Tetragonal Ge2Zn2STe3 from first principles

This crystal was derived from Pb2Sn2STe3 (P4/mmm; itself made from Pb4SSe3 by substitution) by replacing Pb by Ge, then replacing Sn by Zn.

The geometry is from r2SCAN (VASP, 500 eV cutoff) under symmetry constraints. Single-point runs followed with LDA (GPAW). Values from PBEsol (VASP) and the machine-learned potential SevenNet-0 follow a separate relaxation.

Computing times, on virtual CPUs of a shared Intel Xeon server
Method | k-points | One run
r2SCAN (VASP) | 9×9×3 | not given
r2SCAN (GPAW) | 9×9×3 | 3.1 min on 4 CPUs
PBEsol (VASP) | 9×9×3 | not given
LDA (GPAW) | 9×9×3 | 2.3 min on 2 CPUs
SCAN (GPAW) | 9×9×3 | 5.8 min on 2 CPUs
HSE06 (VASP) | 5×5×2 | not given
SevenNet-0 | n/a | under 1 s on 1 CPU
One run is the wall time to compute the 8-atom cell from scratch, at fixed geometry with those k-points, plus any analysis of its bands, orbitals and charges, which differs between methods.

A machine-learned potential finds that this structure, once disturbed, distorts and gains at least 99 meV per atom. The formation energy's elemental references include the S8 molecule. The density of states is a broadened average over interpolated bands, and can be 20% or more from the value at the Fermi level itself.

data_Ge2Zn2STe3
_symmetry_space_group_name_H-M 'P4/mmm'
_symmetry_Int_Tables_number 123
_cell_length_a 4.084
_cell_length_b 4.084
_cell_length_c 11.265
_cell_angle_alpha 90
_cell_angle_beta 90
_cell_angle_gamma 90
loop_
_atom_site_label
_atom_site_fract_x
_atom_site_fract_y
_atom_site_fract_z
S1 0 0 0.5
Zn1 0.5 0.5 0
Zn2 0.5 0.5 0.5
Te1 0.5 0.5 0.2645
Te2 0 0 0
Ge1 0 0 0.2765

Property | Method and value
Formation energy (eV/atom) | r2SCAN gives −0.150, PBEsol gives −0.152, SevenNet-0 gives −0.172
Volume per atom (Å³) | r2SCAN gives 23.49, PBEsol gives 22.69, SevenNet-0 gives 24.26
Bulk modulus (GPa) | SevenNet-0 gives 48
Density of states at E_F (states/eV per atom) | r2SCAN gives 0.19, PBEsol gives 0.23, LDA gives 0.26

It has no band gap in r2SCAN. VdW-DF2 in the program VASP disagrees on the volume per atom, giving 28.20 Å³.

At 0 K, SevenNet-0 finds it unstable, with imaginary vibration at the zone centre (down to 170i cm⁻¹).